Relaxed structures: YCuTi2O6

In YCuTi2O6, every Cu atom was replaced by Li, Ag or Au. Each began in the structure of YCuTi2O6, and the atoms and the lattice relaxed within its symmetry.

YCuTi2O6 (Pmn21), relaxed in PBEsol (VASP):
{"group": "Pmn2_1", "cell": {"a": 7.418, "b": 5.68, "c": 5.158}, "sites": [["Cu", "2a", 0, 0.1694, 0.4831], ["O", "2a", 0, 0.229, 0.1134], ["O", "2a", 0, 0.7198, 0.4001], ["O", "4b", 0.1922, 0.5716, 0.8211], ["O", "4b", 0.2031, 0.0632, 0.7119], ["Ti", "4b", 0.244, 0.292, 0.9772], ["Y", "2a", 0, 0.846, 0.983]]}

YCuTi2O6 (Pmn21), relaxed in PW91 (SIESTA):
{"group": "Pmn2_1", "cell": {"a": 7.403, "b": 5.857, "c": 5.266}, "sites": [["Cu", "2a", 0, 0.1782, 0.484], ["O", "2a", 0, 0.2342, 0.1134], ["O", "2a", 0, 0.7114, 0.3941], ["O", "4b", 0.1905, 0.5804, 0.8198], ["O", "4b", 0.2036, 0.0765, 0.7214], ["Ti", "4b", 0.2427, 0.3071, 0.969], ["Y", "2a", 0, 0.8588, 0.9881]]}

YLiTi2O6 (Pmn21), relaxed in PBEsol (VASP):
{"group": "Pmn2_1", "cell": {"a": 7.428, "b": 5.522, "c": 5.181}, "sites": [["Li", "2a", 0, 0.2027, 0.4883], ["O", "2a", 0, 0.2227, 0.1099], ["O", "2a", 0, 0.732, 0.4047], ["O", "4b", 0.1967, 0.5627, 0.8168], ["O", "4b", 0.2001, 0.0545, 0.7089], ["Ti", "4b", 0.2449, 0.2758, 0.9824], ["Y", "2a", 0, 0.8319, 0.981]]}

YLiTi2O6 (Pmn21), relaxed in PW91 (SIESTA):
{"group": "Pmn2_1", "cell": {"a": 7.488, "b": 5.596, "c": 5.253}, "sites": [["Li", "2a", 0, 0.2136, 0.488], ["O", "2a", 0, 0.224, 0.11], ["O", "2a", 0, 0.7273, 0.4034], ["O", "4b", 0.1962, 0.5644, 0.8178], ["O", "4b", 0.2, 0.0583, 0.7114], ["Ti", "4b", 0.2442, 0.2791, 0.9789], ["Y", "2a", 0, 0.8344, 0.9825]]}

YAgTi2O6 (Pmn21), relaxed in PW91 (SIESTA):
{"group": "Pmn2_1", "cell": {"a": 7.67, "b": 5.598, "c": 5.377}, "sites": [["Ag", "2a", 0, 0.2544, 0.4999], ["O", "2a", 0, 0.23, 0.0694], ["O", "2a", 0, 0.7206, 0.3985], ["O", "4b", 0.1961, 0.5612, 0.8129], ["O", "4b", 0.217, 0.0377, 0.7295], ["Ti", "4b", 0.2475, 0.2751, 0.9809], ["Y", "2a", 0, 0.829, 0.9857]]}

YAuTi2O6 (Pmn21), relaxed in PW91 (SIESTA):
{"group": "Pmn2_1", "cell": {"a": 7.391, "b": 6.036, "c": 5.47}, "sites": [["Au", "2a", 0, 0.1857, 0.4866], ["O", "2a", 0, 0.2551, 0.0878], ["O", "2a", 0, 0.6711, 0.3656], ["O", "4b", 0.1835, 0.5941, 0.8038], ["O", "4b", 0.2224, 0.0819, 0.7628], ["Ti", "4b", 0.2472, 0.335, 0.9609], ["Y", "2a", 0, 0.88, 0.005]]}
